Relaxed structures: SiO2

Films of SiO2 with (001) faces were cut to different thicknesses. Each has the bulk's composition, and bare surfaces. The in-plane lattice was held at the bulk's, and all atoms relaxed.

The (001) surface of SiO2 (P42/mnm), 4.0 Å film, relaxed in PBEsol (Quantum ESPRESSO):
9
Lattice="4.1965 0 0 0 4.1965 0 0 0 15.6794" pbc="T T F"
O 3.237 0.959 6.367
O 0.959 3.237 6.367
Si 2.098 2.098 6.63
Si 0 0 7.84
O 1.211 1.211 7.84
O 2.985 2.985 7.84
Si 2.098 2.098 9.049
O 3.237 0.959 9.313
O 0.959 3.237 9.313

The (001) surface of SiO2 (P42/mnm), 5.4 Å film, relaxed in PBEsol (Quantum ESPRESSO):
12
Lattice="4.1965 0 0 0 4.1965 0 0 0 17.0191" pbc="T T F"
O 3.147 1.049 5.613
O 1.049 3.147 5.613
Si 0 0 6.39
Si 2.098 2.098 6.39
O 1.049 1.049 7.167
O 3.147 3.147 7.167
O 3.147 1.049 9.852
O 1.049 3.147 9.852
Si 0 0 10.629
Si 2.098 2.098 10.629
O 1.049 1.049 11.406
O 3.147 3.147 11.406

The (001) surface of SiO2 (P42/mnm), 6.7 Å film, relaxed in PBEsol (Quantum ESPRESSO):
15
Lattice="4.1965 0 0 0 4.1965 0 0 0 18.3587" pbc="T T F"
O 3.25 0.947 6.378
O 0.947 3.25 6.378
Si 2.098 2.098 6.696
Si 0 0 7.71
O 1.245 1.245 7.865
O 2.952 2.952 7.865
O 3.37 0.827 9.179
Si 2.098 2.098 9.179
O 0.827 3.37 9.179
O 1.245 1.245 10.494
O 2.952 2.952 10.494
Si 0 0 10.648
Si 2.098 2.098 11.663
O 3.25 0.947 11.981
O 0.947 3.25 11.981

The (001) surface of SiO2 (P42/mnm), 8.0 Å film, relaxed in PBEsol (Quantum ESPRESSO):
18
Lattice="4.1965 0 0 0 4.1965 0 0 0 19.6984" pbc="T T F"
O 3.247 0.95 6.368
O 0.95 3.247 6.368
Si 2.098 2.098 6.749
Si 0 0 7.607
O 1.238 1.238 7.881
O 2.958 2.958 7.881
O 3.366 0.831 9.131
O 0.831 3.366 9.131
Si 2.098 2.098 9.309
Si 0 0 10.389
O 1.268 1.268 10.568
O 2.929 2.929 10.568
O 3.337 0.86 11.817
O 0.86 3.337 11.817
Si 2.098 2.098 12.092
Si 0 0 12.949
O 1.148 1.148 13.33
O 3.048 3.048 13.33
